Computed properties of Ru3Ge4 (C2/m)

This crystal was derived from Ni3Ge4 (C2/m) by replacing Ni by Ru.

How was it computed?
VASP relaxed the cell in r2SCAN, with PBE PAW potentials (Ge_d, Ru_pv), a 500 eV cutoff, Gaussian smearing of 0.1 eV. A copy was also relaxed with PBEsol (GPAW) and the machine-learned potential MACE-MPA-0.

Computing times, on virtual CPUs of a shared Intel Xeon server
Method | k-points | One run
r2SCAN (VASP) | 11×11×9 | not given
r2SCAN (GPAW) | 11×11×9 | 11 min on 8 CPUs
PBEsol (GPAW) | 11×11×9 | 3.7 min on 8 CPUs
MACE-MPA-0 | n/a | under 1 s on 1 CPU
One run is the wall time to compute the 7-atom cell from scratch, at fixed geometry with those k-points, plus any analysis of its bands, orbitals and charges, which differs between methods.

The density of states is a broadened average over interpolated bands, and can be 20% or more from the value at the Fermi level itself.

What does the calculation predict?
Property | Method and value
Formation energy (eV/atom) | r2SCAN gives −0.058, PBEsol gives −0.110, MACE-MPA-0 gives −0.107
Volume per atom (Å³) | r2SCAN gives 16.33, PBEsol gives 16.06, MACE-MPA-0 gives 16.71
Bulk modulus (GPa) | MACE-MPA-0 gives 158
Density of states at E_F (states/eV per atom) | r2SCAN gives 0.55, PBEsol gives 0.61

It has no band gap in r2SCAN, and the states at the Fermi level are mainly Ru d.

What is known of its stability?
At 0 K, MACE-MPA-0 finds it unstable, with imaginary vibration in a supercell of 56 atoms (down to 54i cm⁻¹).

Where are the atoms?
The crystal is monoclinic, C2/m (No. 12), with a = 11.857 Å, b = 3.944 Å, c = 5.045 Å, β = 104.3°. Its sites are Ru 2a (0, 0, 0), 4i (0.2175, 0, 0.352); Ge 4i (0.8219, 0, 0.162), 4i (0.5568, 0, 0.318).